Relaxed structures: PdCu3As2

Films of PdCu3As2 with (001) faces were cut to different thicknesses. Each has the bulk's composition, and bare surfaces. The in-plane lattice was held at the bulk's, and all atoms relaxed.

The (001) surface of PdCu3As2 (P-4m2), 5.9 Å film, relaxed in LDA (VASP):
6
Lattice="3.7644 0 0 0 3.7644 0 0 0 16.5865" pbc="T T F"
As 1.882 0 6.444
Cu 0 1.882 6.577
Pd 0 0 8.293
Cu 1.882 1.882 8.293
Cu 1.882 0 10.009
As 0 1.882 10.142

The (001) surface of PdCu3As2 (P-4m2), 11.8 Å film, relaxed in LDA (VASP):
12
Lattice="3.7644 0 0 0 3.7644 0 0 0 22.4934" pbc="T T F"
As 1.882 0 6.455
Cu 0 1.882 6.554
Pd 0 0 8.278
Cu 1.882 1.882 8.289
Cu 1.882 0 10.057
As 0 1.882 10.054
As 1.882 0 12.44
Cu 0 1.882 12.437
Pd 0 0 14.215
Cu 1.882 1.882 14.204
Cu 1.882 0 15.939
As 0 1.882 16.038

The (001) surface of PdCu3As2 (P-4m2), 17.7 Å film, relaxed in LDA (VASP):
18
Lattice="3.7644 0 0 0 3.7644 0 0 0 28.4003" pbc="T T F"
As 1.882 0 6.441
Cu 0 1.882 6.559
Pd 0 0 8.282
Cu 1.882 1.882 8.285
As 0 1.882 10.043
Cu 1.882 0 10.06
As 1.882 0 12.446
Cu 0 1.882 12.411
Pd 0 0 14.2
Cu 1.882 1.882 14.2
Cu 1.882 0 15.989
As 0 1.882 15.955
Cu 0 1.882 18.34
As 1.882 0 18.358
Pd 0 0 20.118
Cu 1.882 1.882 20.115
Cu 1.882 0 21.841
As 0 1.882 21.959
